Relaxed structures: In2AsBi

The amount of Se in a sheet of In2AsBi was varied, by putting it in place of one As atom in cells of 36 and 16 atoms. In each cell the atoms and the in-plane lattice relaxed.

A sheet of In2AsBi, relaxed in r2SCAN (VASP):
4
Lattice="4.5318 0 0 0 4.5318 0 0 0 16.6123" pbc="T T F"
As 2.266 2.266 6.502
In 2.266 0 8.131
In 0 2.266 8.131
Bi 0 0 10.117

A sheet of In2AsBi, relaxed in PBEsol (GPAW):
4
Lattice="4.4776 0 0 0 4.4776 0 0 0 16.6123" pbc="T T F"
As 2.239 2.239 6.492
In 2.239 0 8.133
In 0 2.239 8.133
Bi 0 0 10.124

Se substituting for As in a sheet of In2AsBi, 11.1% Se, relaxed in r2SCAN (VASP):
36
Lattice="13.7356 0 0 0 13.7356 0 0 0 16.6123" pbc="T T F"
As 6.87 6.87 6.415
As 11.444 6.87 6.415
As 6.87 11.444 6.415
As 11.444 11.444 6.415
As 6.817 2.289 6.55
As 11.497 2.289 6.55
As 2.289 6.817 6.55
As 2.289 11.497 6.55
Se 2.289 2.289 6.917
In 9.157 6.881 8.01
In 6.881 9.157 8.01
In 11.433 9.157 8.01
In 9.157 11.433 8.01
In 9.157 2.289 8.109
In 6.891 4.625 8.072
In 11.424 4.625 8.072
In 4.625 6.891 8.072
In 13.69 6.891 8.072
In 2.289 9.157 8.109
In 4.625 11.424 8.072
In 13.69 11.424 8.072
In 6.891 13.69 8.072
In 11.424 13.69 8.072
In 4.716 2.289 8.392
In 13.599 2.289 8.392
In 2.289 4.716 8.392
In 2.289 13.599 8.392
Bi 9.157 4.624 10.039
Bi 4.624 9.157 10.039
Bi 9.157 9.157 9.998
Bi 13.69 9.157 10.039
Bi 9.157 13.69 10.039
Bi 4.672 4.672 10.15
Bi 13.642 4.672 10.15
Bi 4.672 13.642 10.15
Bi 13.642 13.642 10.15

Se substituting for As in a sheet of In2AsBi, 11.1% Se, relaxed in PBEsol (GPAW):
36
Lattice="13.5722 0 0 0 13.5722 0 0 0 16.6123" pbc="T T F"
As 6.782 6.782 6.398
As 11.314 6.782 6.398
As 6.782 11.314 6.398
As 11.314 11.314 6.398
As 6.727 2.262 6.544
As 11.369 2.262 6.544
As 2.262 6.727 6.544
As 2.262 11.369 6.544
Se 2.262 2.262 6.923
In 9.048 6.795 7.994
In 6.795 9.048 7.994
In 11.301 9.048 7.994
In 9.048 11.301 7.994
In 9.048 2.262 8.102
In 6.804 4.568 8.079
In 11.292 4.568 8.079
In 4.568 6.804 8.079
In 13.529 6.804 8.079
In 2.262 9.048 8.102
In 4.568 11.292 8.079
In 13.529 11.292 8.079
In 6.804 13.529 8.079
In 11.292 13.529 8.079
In 4.653 2.262 8.406
In 13.443 2.262 8.406
In 2.262 4.653 8.406
In 2.262 13.443 8.406
Bi 9.048 4.579 10.043
Bi 4.579 9.048 10.043
Bi 9.048 9.048 9.986
Bi 13.517 9.048 10.043
Bi 9.048 13.517 10.043
Bi 4.631 4.631 10.166
Bi 13.466 4.631 10.166
Bi 4.631 13.466 10.166
Bi 13.466 13.466 10.166

Se substituting for As in a sheet of In2AsBi, 25% Se, relaxed in r2SCAN (VASP):
16
Lattice="9.2521 0 0 0 9.2521 0 0 0 16.6123" pbc="T T F"
As 6.939 6.939 6.303
As 6.939 2.313 6.529
As 2.313 6.939 6.529
Se 2.313 2.313 6.879
In 6.939 4.694 7.951
In 4.694 6.939 7.951
In 9.184 6.939 7.951
In 6.939 9.184 7.951
In 4.774 2.313 8.33
In 9.104 2.313 8.33
In 2.313 4.774 8.33
In 2.313 9.104 8.33
Bi 4.73 4.73 10.042
Bi 9.148 4.73 10.042
Bi 4.73 9.148 10.042
Bi 9.148 9.148 10.042

Se substituting for As in a sheet of In2AsBi, 25% Se, relaxed in PBEsol (GPAW):
16
Lattice="9.128 0 0 0 9.128 0 0 0 16.6123" pbc="T T F"
As 6.846 6.846 6.275
As 6.846 2.282 6.514
As 2.282 6.846 6.514
Se 2.282 2.282 6.877
In 6.846 4.633 7.943
In 4.633 6.846 7.943
In 9.059 6.846 7.943
In 6.846 9.059 7.943
In 4.71 2.282 8.343
In 8.982 2.282 8.343
In 2.282 4.71 8.343
In 2.282 8.982 8.343
Bi 4.685 4.685 10.052
Bi 9.007 4.685 10.052
Bi 4.685 9.007 10.052
Bi 9.007 9.007 10.052
